Orthorhombic Cs4K2Rb2Se3S from first principles

This crystal was modelled from CsRbTe (F-43m) by replacing 50% of the Rb by K in an ordered pattern, then replacing Te by S, then replacing 75% of the S by Se in an ordered pattern.

Method
Structure relaxed by HSE06 in a DFT program. Also run on that structure: r2SCAN+rVV10+SOC. Relaxed separately: r2SCAN and the machine-learned potential PET-MAD-S 1.6+D3(BJ).

Computing times, on virtual CPUs of a shared Intel Xeon server
Method | k-points | One run
HSE06 | 2×2×2 | 3 min on 1 CPU
r2SCAN | 4×4×4 | 2.5 min on 2 CPUs
r2SCAN+rVV10+SOC | 4×4×4 | 3.1 min on 4 CPUs
HISS | 2×2×2 | 3.8 min on 1 CPU
PET-MAD-S 1.6+D3(BJ) | n/a | under 1 s on 1 CPU
One run is the wall time to compute the 12-atom cell from scratch, at fixed geometry with those k-points, plus any analysis of its bands, orbitals and charges, which differs between methods. Semilocal runs correct the energies, forces and stresses of HSE06 and HISS for a coarse k-mesh, and a single run's time leaves them out.

The formation energy's elemental references include the S8 molecule. The HSE06 k-mesh is coarse, which can put its gap about 0.05 eV off.

Structure
The crystal is orthorhombic, Fmm2 (No. 42), with a = 11.487 Å, b = 11.526 Å, c = 16.265 Å. Its sites are K 8c (0, 0.2493, 0.0003); Rb 8d (0.2471, 0, 0.2493); Se 8b (1/4, 1/4, 0.3775), 4a (0, 0, 0.6224); S 4a (0, 0, 0.1239); Cs 8c (0, 0.2455, 0.2473), 8d (0.2437, 0, 0.0025).

Properties
Band gap (eV): HSE06 gives 2.63, r2SCAN gives 2.15, r2SCAN+rVV10+SOC gives 1.99
Formation energy (eV/atom): HSE06 gives −1.134, r2SCAN gives −1.247, PET-MAD-S 1.6+D3(BJ) gives −1.277
Volume per atom (Å³): HSE06 gives 44.87, r2SCAN gives 44.71, PET-MAD-S 1.6+D3(BJ) gives 43.54
Bulk modulus (GPa): PET-MAD-S 1.6+D3(BJ) gives 16
Harmonic-mean electron mass (m_e): r2SCAN gives 0.348
Shear modulus (GPa): PET-MAD-S 1.6+D3(BJ) gives 5

In HSE06 the gap is nearly direct in this ordered cell.

Stability
At 0 K, HSE06 finds no imaginary vibration at the zone centre.